Orthorhombic IrPdNiSi6 from first principles

IrPdNiSi6 was derived from CoPdNiSi6 (Imm2; itself made from NiSi2 by substitution) by replacing Co by Ir.

How was it computed?
r2SCAN: meta-GGA DFT (VASP), gave the structure
PBEsol: plane-wave DFT (VASP), relaxed for itself
PET-OMat-S: machine-learned potential, relaxed for itself

Computing times, on virtual CPUs of a shared AMD EPYC server
Method | k-points | One run
r2SCAN (VASP) | 9×9×9 | 3.6 min on 8 CPUs
PBEsol (VASP) | 9×9×9 | 3.4 min on 2 CPUs
r2SCAN+rVV10 (VASP) | 9×9×9 | 6.7 min on 6 CPUs
PET-OMat-S | n/a | under 1 s on 1 CPU
One run is the wall time to compute the 9-atom cell from scratch, at fixed geometry with those k-points, plus any analysis of its bands, orbitals and charges, which differs between methods.

The properties listed below are for a state with no moment on Ni. The density of states is a broadened average over interpolated bands, and can be 20% or more from the value at the Fermi level itself.

Where are the atoms?
The crystal is orthorhombic (Imm2). Its primitive cell in JSON:
{"lattice_angstrom": [[0.0, 0.0, 3.9451], [5.607, 0.0, 0.0], [-2.8035, 5.9484, -1.9726]], "species": ["Si", "Si", "Si", "Si", "Si", "Si", "Ir", "Ni", "Pd"], "fractional": [[0.507, 0.2677, 0.0139], [0.507, 0.7462, 0.0139], [0.1655, 0.8969, 0.331], [0.1655, 0.4341, 0.331], [0.8276, 0.5899, 0.6553], [0.8276, 0.0654, 0.6553], [0.0019, 0.0019, 0.0038], [0.6677, 0.6677, 0.3353], [0.3303, 0.3303, 0.6606]]}

What does the calculation predict?
Property | Method and value
Formation energy (eV/atom) | r2SCAN gives −0.373, PBEsol gives −0.461, PET-OMat-S gives −0.362
Volume per atom (Å³) | r2SCAN gives 14.62, PBEsol gives 14.60, PET-OMat-S gives 14.94
Bulk modulus (GPa) | PET-OMat-S gives 149
Density of states at E_F (states/eV per atom) | r2SCAN gives 0.16, PBEsol gives 0.19

It has no band gap in r2SCAN.

What is known of its stability?
At 0 K, PET-OMat-S finds no imaginary vibration in a supercell of 72 atoms.